Relaxed structures: Sr2CuO4

Films of Sr2CuO4 with (001) faces were cut to different thicknesses. Each has the bulk's composition, and bare surfaces. Indices refer to the conventional cell of the ordered crystal (I4/mmm). The in-plane lattice was held at the bulk's, and all atoms relaxed.

Sr2CuO4 (I4/mmm), relaxed in LDA (Quantum ESPRESSO):
{"group": "I4/mmm", "cell": {"a": 3.791, "c": 12.008}, "sites": [["Cu", "2a", 0, 0, 0], ["O", "4c", 0, 0.5, 0], ["O", "4e", 0, 0, 0.1573], ["Sr", "4e", 0, 0, 0.3588]]}

Sr2CuO4 (I4/mmm), relaxed in PBE+D3(BJ) (VASP):
{"group": "I4/mmm", "cell": {"a": 3.874, "c": 12.276}, "sites": [["Cu", "2a", 0, 0, 0], ["O", "4c", 0, 0.5, 0], ["O", "4e", 0, 0, 0.158], ["Sr", "4e", 0, 0, 0.3591]]}

Sr2CuO4 (I4/mmm), relaxed in PBE (SIESTA):
{"group": "I4/mmm", "cell": {"a": 3.916, "c": 12.422}, "sites": [["Cu", "2a", 0, 0, 0], ["O", "4c", 0, 0.5, 0], ["O", "4e", 0, 0, 0.1578], ["Sr", "4e", 0, 0, 0.3598]]}

The (001) surface of Sr2CuO4 (I4/mmm), 6.0 Å film, relaxed in LDA (Quantum ESPRESSO):
7
Lattice="3.7905 0 0 0 3.7905 0 0 0 16.7927" pbc="T T F"
O 1.895 1.895 6.505
Sr 0 0 6.715
O 1.895 0 8.396
O 0 1.895 8.396
Cu 1.895 1.895 8.396
Sr 0 0 10.078
O 1.895 1.895 10.288

The (001) surface of Sr2CuO4 (I4/mmm), 6.0 Å film, relaxed in PBE+D3(BJ) (VASP):
7
Lattice="3.8725 0 0 0 3.8725 0 0 0 16.7927" pbc="T T F"
O 1.936 1.936 6.44
Sr 0 0 6.677
O 1.936 0 8.396
O 0 1.936 8.396
Cu 1.936 1.936 8.396
Sr 0 0 10.116
O 1.936 1.936 10.352

The (001) surface of Sr2CuO4 (I4/mmm), 6.0 Å film, relaxed in PBE (SIESTA):
7
Lattice="3.9144 0 0 0 3.9144 0 0 0 16.7927" pbc="T T F"
O 1.957 1.957 6.432
Sr 0 0 6.681
O 1.957 0 8.396
O 0 1.957 8.396
Cu 1.957 1.957 8.396
Sr 0 0 10.112
O 1.957 1.957 10.361

The (001) surface of Sr2CuO4 (I4/mmm), 12.1 Å film, relaxed in LDA (Quantum ESPRESSO):
14
Lattice="3.7905 0 0 0 3.7905 0 0 0 22.8251" pbc="T T F"
O 1.895 1.895 6.515
Sr 0 0 6.726
O 1.895 0 8.379
O 0 1.895 8.379
Cu 1.895 1.895 8.401
Sr 0 0 10.107
O 1.895 1.895 10.298
O 0 0 12.527
Sr 1.895 1.895 12.718
Cu 0 0 14.424
O 1.895 0 14.446
O 0 1.895 14.446
Sr 1.895 1.895 16.099
O 0 0 16.31

The (001) surface of Sr2CuO4 (I4/mmm), 12.1 Å film, relaxed in PBE+D3(BJ) (VASP):
14
Lattice="3.8725 0 0 0 3.8725 0 0 0 22.8251" pbc="T T F"
O 1.936 1.936 6.382
Sr 0 0 6.621
O 1.936 0 8.308
O 0 1.936 8.308
Cu 1.936 1.936 8.331
Sr 0 0 10.074
O 1.936 1.936 10.281
O 0 0 12.544
Sr 1.936 1.936 12.751
Cu 0 0 14.494
O 1.936 0 14.517
O 0 1.936 14.517
Sr 1.936 1.936 16.204
O 0 0 16.443

The (001) surface of Sr2CuO4 (I4/mmm), 12.1 Å film, relaxed in PBE (SIESTA):
14
Lattice="3.9144 0 0 0 3.9144 0 0 0 22.8251" pbc="T T F"
O 1.957 1.957 6.341
Sr 0 0 6.597
O 1.957 0 8.28
O 0 1.957 8.28
Cu 1.957 1.957 8.299
Sr 0 0 10.054
O 1.957 1.957 10.268
O 0 0 12.558
Sr 1.957 1.957 12.771
Cu 0 0 14.526
O 1.957 0 14.545
O 0 1.957 14.545
Sr 1.957 1.957 16.229
O 0 0 16.484

The (001) surface of Sr2CuO4 (I4/mmm), 18.1 Å film, relaxed in LDA (Quantum ESPRESSO):
21
Lattice="3.7905 0 0 0 3.7905 0 0 0 28.8575" pbc="T T F"
O 1.895 1.895 6.525
Sr 0 0 6.736
O 1.895 0 8.39
O 0 1.895 8.39
Cu 1.895 1.895 8.413
Sr 0 0 10.118
O 1.895 1.895 10.308
O 0 0 12.536
Sr 1.895 1.895 12.731
Cu 0 0 14.429
O 1.895 0 14.429
O 0 1.895 14.429
Sr 1.895 1.895 16.126
O 0 0 16.321
O 1.895 1.895 18.549
Sr 0 0 18.74
Cu 1.895 1.895 20.445
O 1.895 0 20.467
O 0 1.895 20.467
Sr 0 0 22.121
O 1.895 1.895 22.332

The (001) surface of Sr2CuO4 (I4/mmm), 18.1 Å film, relaxed in PBE+D3(BJ) (VASP):
21
Lattice="3.8725 0 0 0 3.8725 0 0 0 28.8575" pbc="T T F"
O 1.936 1.936 6.323
Sr 0 0 6.562
O 1.936 0 8.25
O 0 1.936 8.25
Cu 1.936 1.936 8.272
Sr 0 0 10.015
O 1.936 1.936 10.221
O 0 0 12.483
Sr 1.936 1.936 12.697
Cu 0 0 14.429
O 1.936 0 14.429
O 0 1.936 14.429
Sr 1.936 1.936 16.161
O 0 0 16.374
O 1.936 1.936 18.636
Sr 0 0 18.842
O 1.936 0 20.608
O 0 1.936 20.608
Cu 1.936 1.936 20.586
Sr 0 0 22.295
O 1.936 1.936 22.535

The (001) surface of Sr2CuO4 (I4/mmm), 18.1 Å film, relaxed in PBE (SIESTA):
21
Lattice="3.9144 0 0 0 3.9144 0 0 0 28.8575" pbc="T T F"
O 1.957 1.957 6.25
Sr 0 0 6.504
O 1.957 0 8.188
O 0 1.957 8.188
Cu 1.957 1.957 8.207
Sr 0 0 9.962
O 1.957 1.957 10.175
O 0 0 12.466
Sr 1.957 1.957 12.686
Cu 0 0 14.429
O 1.957 0 14.429
O 0 1.957 14.429
Sr 1.957 1.957 16.171
O 0 0 16.392
O 1.957 1.957 18.682
Sr 0 0 18.896
O 1.957 0 20.67
O 0 1.957 20.67
Cu 1.957 1.957 20.65
Sr 0 0 22.353
O 1.957 1.957 22.608
